Relaxed structures: SnGeO4

A uniaxial stress strained SnGeO4 along [100]. Positive strain is tensile. Indices refer to the conventional cell of the ordered crystal (Cmmm). On the tetragonal axes of the simpler crystal in which Ge and Sn aren't told apart, [100] is of the type <110>. The atoms and the rest of the lattice relaxed, so that the only stress is the imposed one.

SnGeO4 (Cmmm), +1.5% uniaxial strain along [100], relaxed in PBEsol (VASP):
{"group": "Cmmm", "cell": {"a": 6.547, "b": 6.574, "c": 3.039}, "sites": [["Ge", "2a", 0, 0, 0], ["O", "4g", 0.2081, 0.5, 0], ["O", "4j", 0, 0.1827, 0.5], ["Sn", "2c", 0, 0.5, 0.5]]}

SnGeO4 (Cmmm), +3% uniaxial strain along [100], relaxed in PBEsol (VASP):
{"group": "Cmmm", "cell": {"a": 6.586, "b": 6.644, "c": 3.02}, "sites": [["Ge", "2a", 0, 0, 0], ["O", "4h", 0.1823, 0, 0.5], ["O", "4i", 0, 0.2922, 0], ["Sn", "2c", 0, 0.5, 0.5]]}

SnGeO4 (Cmmm), +4.5% uniaxial strain along [100], relaxed in PBEsol (VASP) (doubtful):
{"group": "Cmmm", "cell": {"a": 6.599, "b": 6.741, "c": 3.003}, "sites": [["Ge", "2a", 0, 0, 0], ["O", "4h", 0.1819, 0, 0.5], ["O", "4i", 0, 0.2929, 0], ["Sn", "2c", 0, 0.5, 0.5]]}

SnGeO4 (Cmmm), +4.5% uniaxial strain along [100], other dimensions held, relaxed in PBEsol (VASP):
{"group": "Cmmm", "cell": {"a": 6.562, "b": 6.741, "c": 3.06}, "sites": [["Ge", "2a", 0, 0, 0], ["O", "4h", 0.1818, 0, 0.5], ["O", "4i", 0, 0.2933, 0], ["Sn", "2c", 0, 0.5, 0.5]]}
